Relaxed structures: RuPdGe2

Biaxial strain was applied to RuPdGe2 in the (100) plane. Positive strain is tensile. Indices refer to the conventional cell of the ordered crystal (Pmn21). The atoms and the rest of the lattice relaxed, so that the only stress is the imposed one.

RuPdGe2 (Pmn21), relaxed in RPBE (GPAW):
{"group": "Pmn2_1", "cell": {"a": 3.271, "b": 5.839, "c": 6.675}, "sites": [["Ge", "2a", 0, 0.439, 0.0598], ["Ge", "2a", 0, 0.9468, 0.4422], ["Pd", "2a", 0, 0.2531, 0.7002], ["Ru", "2a", 0, 0.752, 0.7978]]}

RuPdGe2 (Pmn21), -1.5% biaxial strain in the (100) plane, relaxed in r2SCAN (VASP):
{"group": "Pmn2_1", "cell": {"a": 3.29, "b": 5.666, "c": 6.478}, "sites": [["Ge", "2a", 0, 0.437, 0.0627], ["Ge", "2a", 0, 0.9428, 0.439], ["Pd", "2a", 0, 0.2546, 0.6996], ["Ru", "2a", 0, 0.7539, 0.7987]]}

RuPdGe2 (Pmn21), -1.5% biaxial strain in the (100) plane, relaxed in PBE (Quantum ESPRESSO):
{"group": "Pmn2_1", "cell": {"a": 3.309, "b": 5.72, "c": 6.532}, "sites": [["Ge", "2a", 0, 0.4377, 0.0626], ["Ge", "2a", 0, 0.9435, 0.4395], ["Pd", "2a", 0, 0.2551, 0.699], ["Ru", "2a", 0, 0.7541, 0.7989]]}

RuPdGe2 (Pmn21), -1.5% biaxial strain in the (100) plane, relaxed in RPBE (GPAW):
{"group": "Pmn2_1", "cell": {"a": 3.329, "b": 5.75, "c": 6.575}, "sites": [["Ge", "2a", 0, 0.4378, 0.0624], ["Ge", "2a", 0, 0.9438, 0.4397], ["Pd", "2a", 0, 0.2547, 0.6993], ["Ru", "2a", 0, 0.7537, 0.7986]]}

RuPdGe2 (Pmn21), -0.75% biaxial strain in the (100) plane, relaxed in r2SCAN (VASP):
{"group": "Pmn2_1", "cell": {"a": 3.261, "b": 5.71, "c": 6.527}, "sites": [["Ge", "2a", 0, 0.4378, 0.0612], ["Ge", "2a", 0, 0.9443, 0.4405], ["Pd", "2a", 0, 0.2538, 0.7001], ["Ru", "2a", 0, 0.7531, 0.7982]]}

RuPdGe2 (Pmn21), -0.75% biaxial strain in the (100) plane, relaxed in PBE (Quantum ESPRESSO):
{"group": "Pmn2_1", "cell": {"a": 3.278, "b": 5.764, "c": 6.581}, "sites": [["Ge", "2a", 0, 0.4383, 0.0612], ["Ge", "2a", 0, 0.945, 0.4409], ["Pd", "2a", 0, 0.2544, 0.6994], ["Ru", "2a", 0, 0.7532, 0.7985]]}

RuPdGe2 (Pmn21), -0.75% biaxial strain in the (100) plane, relaxed in RPBE (GPAW):
{"group": "Pmn2_1", "cell": {"a": 3.299, "b": 5.794, "c": 6.625}, "sites": [["Ge", "2a", 0, 0.4384, 0.0611], ["Ge", "2a", 0, 0.9453, 0.441], ["Pd", "2a", 0, 0.2539, 0.6998], ["Ru", "2a", 0, 0.7528, 0.7981]]}

RuPdGe2 (Pmn21), +0.75% biaxial strain in the (100) plane, relaxed in r2SCAN (VASP):
{"group": "Pmn2_1", "cell": {"a": 3.208, "b": 5.796, "c": 6.626}, "sites": [["Ge", "2a", 0, 0.4391, 0.0591], ["Ge", "2a", 0, 0.9474, 0.4425], ["Pd", "2a", 0, 0.2521, 0.7011], ["Ru", "2a", 0, 0.7514, 0.7973]]}

RuPdGe2 (Pmn21), +0.75% biaxial strain in the (100) plane, relaxed in PBE (Quantum ESPRESSO):
{"group": "Pmn2_1", "cell": {"a": 3.224, "b": 5.851, "c": 6.681}, "sites": [["Ge", "2a", 0, 0.4395, 0.0588], ["Ge", "2a", 0, 0.9481, 0.4431], ["Pd", "2a", 0, 0.2528, 0.7003], ["Ru", "2a", 0, 0.7514, 0.7978]]}

RuPdGe2 (Pmn21), +0.75% biaxial strain in the (100) plane, relaxed in RPBE (GPAW):
{"group": "Pmn2_1", "cell": {"a": 3.246, "b": 5.882, "c": 6.725}, "sites": [["Ge", "2a", 0, 0.4396, 0.0588], ["Ge", "2a", 0, 0.9484, 0.4432], ["Pd", "2a", 0, 0.2523, 0.7006], ["Ru", "2a", 0, 0.751, 0.7974]]}

RuPdGe2 (Pmn21), +1.5% biaxial strain in the (100) plane, relaxed in r2SCAN (VASP):
{"group": "Pmn2_1", "cell": {"a": 3.184, "b": 5.839, "c": 6.675}, "sites": [["Ge", "2a", 0, 0.4396, 0.0581], ["Ge", "2a", 0, 0.9491, 0.4434], ["Pd", "2a", 0, 0.2513, 0.7015], ["Ru", "2a", 0, 0.7504, 0.797]]}

RuPdGe2 (Pmn21), +1.5% biaxial strain in the (100) plane, relaxed in PBE (Quantum ESPRESSO):
{"group": "Pmn2_1", "cell": {"a": 3.199, "b": 5.894, "c": 6.731}, "sites": [["Ge", "2a", 0, 0.4399, 0.0578], ["Ge", "2a", 0, 0.9497, 0.444], ["Pd", "2a", 0, 0.252, 0.7006], ["Ru", "2a", 0, 0.7505, 0.7976]]}

RuPdGe2 (Pmn21), +1.5% biaxial strain in the (100) plane, relaxed in RPBE (GPAW):
{"group": "Pmn2_1", "cell": {"a": 3.221, "b": 5.926, "c": 6.775}, "sites": [["Ge", "2a", 0, 0.44, 0.0578], ["Ge", "2a", 0, 0.95, 0.444], ["Pd", "2a", 0, 0.2515, 0.701], ["Ru", "2a", 0, 0.75, 0.7972]]}

RuPdGe2 (Pmn21), +1.5% biaxial strain in the (100) plane, other dimensions held, relaxed in r2SCAN (VASP):
{"group": "Pmn2_1", "cell": {"a": 3.234, "b": 5.839, "c": 6.675}, "sites": [["Ge", "2a", 0, 0.4401, 0.0595], ["Ge", "2a", 0, 0.949, 0.4421], ["Pd", "2a", 0, 0.2512, 0.7019], ["Ru", "2a", 0, 0.7506, 0.7965]]}

RuPdGe2 (Pmn21), +1.5% biaxial strain in the (100) plane, other dimensions held, relaxed in PBE (Quantum ESPRESSO):
{"group": "Pmn2_1", "cell": {"a": 3.25, "b": 5.894, "c": 6.731}, "sites": [["Ge", "2a", 0, 0.4405, 0.0594], ["Ge", "2a", 0, 0.9497, 0.4426], ["Pd", "2a", 0, 0.252, 0.701], ["Ru", "2a", 0, 0.7507, 0.797]]}

RuPdGe2 (Pmn21), +1.5% biaxial strain in the (100) plane, other dimensions held, relaxed in RPBE (GPAW):
{"group": "Pmn2_1", "cell": {"a": 3.272, "b": 5.926, "c": 6.775}, "sites": [["Ge", "2a", 0, 0.4405, 0.0593], ["Ge", "2a", 0, 0.9499, 0.4427], ["Pd", "2a", 0, 0.2515, 0.7013], ["Ru", "2a", 0, 0.7502, 0.7966]]}
